Relaxed structures: HgGeTe

The amount of Ga in HgGeTe was varied, by putting it in place of one Hg atom in cells of 27, 18 and 12 atoms. In each cell the atoms and the lattice relaxed.

HgGeTe (P3m1), relaxed in r2SCAN+rVV10:
{"group": "P3m1", "cell": {"a": 4.113, "c": 5.534}, "sites": [["Ge", "1b", "1/3", "2/3", 0.3125], ["Hg", "1a", 0, 0, 0.9963], ["Te", "1c", "2/3", "1/3", 0.5874]]}

Ga substituting for Hg in HgGeTe (P3m1), 11.1% Ga, relaxed in r2SCAN+rVV10 (doubtful: the k-mesh, or the interpolation on it, may be too coarse):
{"group": "R3m", "cell": {"a": 12.43, "c": 16.146}, "sites": [["Ga", "3a", 0, 0, 0.9845], ["Ge", "9b", 0.2122, 0.1061, 0.1012], ["Ge", "9b", 0.2214, 0.1107, 0.438], ["Ge", "9b", 0.2221, 0.1111, 0.7698], ["Hg", "3a", 0, 0, 0.3329], ["Hg", "3a", 0, 0, 0.6664], ["Hg", "18c", 0.0007, 0.3337, 0.6668], ["Te", "9b", 0.1092, 0.2185, 0.8656], ["Te", "9b", 0.1105, 0.221, 0.1973], ["Te", "9b", 0.1109, 0.5555, 0.1962]]}

Ga substituting for Hg in HgGeTe (P3m1), 11.1% Ga, relaxed in rVV10:
{"group": "R3m", "cell": {"a": 12.772, "c": 16.944}, "sites": [["Ga", "3a", 0, 0, 0.9813], ["Ge", "9b", 0.2147, 0.1073, 0.1072], ["Ge", "9b", 0.2212, 0.4423, 0.4374], ["Ge", "9b", 0.2221, 0.4443, 0.108], ["Hg", "3a", 0, 0, 0.333], ["Hg", "3a", 0, 0, 0.665], ["Hg", "18c", 0.0032, 0.3361, 0.6656], ["Te", "9b", 0.1097, 0.2194, 0.861], ["Te", "9b", 0.1105, 0.5553, 0.1942], ["Te", "9b", 0.1106, 0.5553, 0.8641]]}

Ga substituting for Hg in HgGeTe (P3m1), 16.7% Ga, relaxed in r2SCAN+rVV10:
{"group": "P31m", "cell": {"a": 7.106, "c": 10.746}, "sites": [["Ga", "1a", 0, 0, 0.9832], ["Ge", "3c", 0, 0.3226, 0.1483], ["Ge", "3c", 0, 0.3254, 0.6567], ["Hg", "1a", 0, 0, 0.4959], ["Hg", "2b", "1/3", "2/3", 0.5009], ["Hg", "2b", "1/3", "2/3", 0.9985], ["Te", "3c", 0, 0.6659, 0.2933], ["Te", "3c", 0, 0.6764, 0.8053]]}

Ga substituting for Hg in HgGeTe (P3m1), 16.7% Ga, relaxed in rVV10:
{"group": "P31m", "cell": {"a": 7.375, "c": 11.16}, "sites": [["Ga", "1a", 0, 0, 0.9793], ["Ge", "3c", 0, 0.3297, 0.6613], ["Ge", "3c", 0, 0.332, 0.1554], ["Hg", "1a", 0, 0, 0.4968], ["Hg", "2b", "1/3", "2/3", 0.499], ["Hg", "2b", "1/3", "2/3", 0.9975], ["Te", "3c", 0, 0.6646, 0.2903], ["Te", "3c", 0, 0.6742, 0.7995]]}

Ga substituting for Hg in HgGeTe (P3m1), 25% Ga, relaxed in r2SCAN+rVV10:
12
Lattice="-4.0923 0.0115 -5.2595 4.0923 0.0115 -5.2595 4.0923 -7.1321 0.015" pbc="T T T"
Te 0 -2.336 -7.37
Te 2.004 -5.943 -7.308
Hg -2.018 -3.545 -5.253
Hg 2.018 -3.545 -5.253
Hg 4.092 -7.104 -5.246
Ge 0 -4.922 -3.756
Ge -2.089 -1.146 -3.671
Ge 2.089 -1.146 -3.671
Ge 4.092 -4.727 -3.615
Te 0 -2.281 -2.056
Te 2.088 -5.955 -2.049
Ga 0 -0.034 -0.18

Ga substituting for Hg in HgGeTe (P3m1), 25% Ga, relaxed in rVV10:
12
Lattice="-4.2409 -0.02 -5.5602 4.2409 -0.02 -5.5602 4.2409 -7.3197 -0.0272" pbc="T T T"
Te 2.075 -6.165 -7.814
Te 0 -2.468 -7.849
Hg 4.241 -7.333 -5.597
Hg -2.101 -3.687 -5.592
Hg 2.101 -3.687 -5.592
Ge 0 -4.937 -3.834
Ge 4.241 -4.879 -3.8
Ge -2.161 -1.212 -3.831
Ge 2.161 -1.212 -3.831
Te 2.166 -6.145 -2.254
Te 0 -2.409 -2.299
Ga 4.241 -7.293 -0.247
